Relaxed structures: Nb2AsP

A uniaxial stress strained Nb2AsP along [100]. Positive strain is tensile. Indices refer to the conventional cell of the ordered crystal (Cm). On the tetragonal axes of the simpler crystal in which P and As aren't told apart, [100] is of the type <101>. The atoms and the rest of the lattice relaxed, so that the only stress is the imposed one.

Nb2AsP (Cm), -1.6% uniaxial strain along [100], relaxed in PBE (VASP):
{"group": "Cm", "cell": {"a": 11.877, "b": 3.429, "c": 10.24, "beta": 106.11}, "sites": [["As", "2a", 0.08, 0, 0.6916], ["As", "2a", 0.3312, 0.5, 0.775], ["As", "2a", 0.3334, 0.5, 0.1128], ["Nb", "2a", 0.0036, 0.5, 0.8432], ["Nb", "2a", 0.0062, 0.5, 0.1703], ["Nb", "2a", 0.2481, 0, 0.9189], ["Nb", "2a", 0.2487, 0, 0.2544], ["Nb", "2a", 0.2505, 0, 0.5742], ["Nb", "2a", 0.4972, 0, 0.4926], ["P", "2a", 0.0812, 0, 0.3601], ["P", "2a", 0.0843, 0, 0.0313], ["P", "2a", 0.3313, 0.5, 0.4408]]}

Nb2AsP (Cm), -0.8% uniaxial strain along [100], relaxed in PBE (VASP):
{"group": "Cm", "cell": {"a": 11.973, "b": 3.421, "c": 10.226, "beta": 106.19}, "sites": [["As", "2a", 0.0803, 0, 0.6915], ["As", "2a", 0.3315, 0.5, 0.7755], ["As", "2a", 0.3337, 0.5, 0.1133], ["Nb", "2a", 0.0035, 0.5, 0.8427], ["Nb", "2a", 0.006, 0.5, 0.1698], ["Nb", "2a", 0.2478, 0, 0.9189], ["Nb", "2a", 0.2483, 0, 0.2544], ["Nb", "2a", 0.2502, 0, 0.5743], ["Nb", "2a", 0.4969, 0, 0.4922], ["P", "2a", 0.0815, 0, 0.3601], ["P", "2a", 0.0846, 0, 0.0312], ["P", "2a", 0.3314, 0.5, 0.4413]]}

Nb2AsP (Cm), +0.8% uniaxial strain along [100], relaxed in PBE (VASP):
{"group": "Cm", "cell": {"a": 12.166, "b": 3.404, "c": 10.2, "beta": 106.36}, "sites": [["As", "2a", 0.0808, 0, 0.6912], ["As", "2a", 0.3321, 0.5, 0.7767], ["As", "2a", 0.3342, 0.5, 0.1144], ["Nb", "2a", 0.0032, 0.5, 0.8416], ["Nb", "2a", 0.0057, 0.5, 0.1687], ["Nb", "2a", 0.2473, 0, 0.919], ["Nb", "2a", 0.2477, 0, 0.2546], ["Nb", "2a", 0.2497, 0, 0.5746], ["Nb", "2a", 0.4962, 0, 0.4912], ["P", "2a", 0.0819, 0, 0.3602], ["P", "2a", 0.0851, 0, 0.031], ["P", "2a", 0.3316, 0.5, 0.4422]]}

Nb2AsP (Cm), +1.6% uniaxial strain along [100], relaxed in PBE (VASP):
{"group": "Cm", "cell": {"a": 12.263, "b": 3.396, "c": 10.187, "beta": 106.46}, "sites": [["As", "2a", 0.0811, 0, 0.6911], ["As", "2a", 0.3324, 0.5, 0.7772], ["As", "2a", 0.3345, 0.5, 0.1149], ["Nb", "2a", 0.0031, 0.5, 0.8411], ["Nb", "2a", 0.0056, 0.5, 0.1682], ["Nb", "2a", 0.247, 0, 0.919], ["Nb", "2a", 0.2474, 0, 0.2546], ["Nb", "2a", 0.2495, 0, 0.5748], ["Nb", "2a", 0.4959, 0, 0.4907], ["P", "2a", 0.0821, 0, 0.3602], ["P", "2a", 0.0854, 0, 0.0309], ["P", "2a", 0.3317, 0.5, 0.4426]]}

Nb2AsP (Cm), +1.6% uniaxial strain along [100], other dimensions held, relaxed in PBE (VASP):
{"group": "Cm", "cell": {"a": 12.263, "b": 3.412, "c": 10.226, "beta": 106.52}, "sites": [["As", "2a", 0.081, 0, 0.6911], ["As", "2a", 0.3323, 0.5, 0.7772], ["As", "2a", 0.3344, 0.5, 0.1148], ["Nb", "2a", 0.0032, 0.5, 0.8412], ["Nb", "2a", 0.0057, 0.5, 0.1682], ["Nb", "2a", 0.2471, 0, 0.9191], ["Nb", "2a", 0.2475, 0, 0.2547], ["Nb", "2a", 0.2496, 0, 0.5747], ["Nb", "2a", 0.4961, 0, 0.4907], ["P", "2a", 0.082, 0, 0.3602], ["P", "2a", 0.0853, 0, 0.0309], ["P", "2a", 0.3317, 0.5, 0.4425]]}
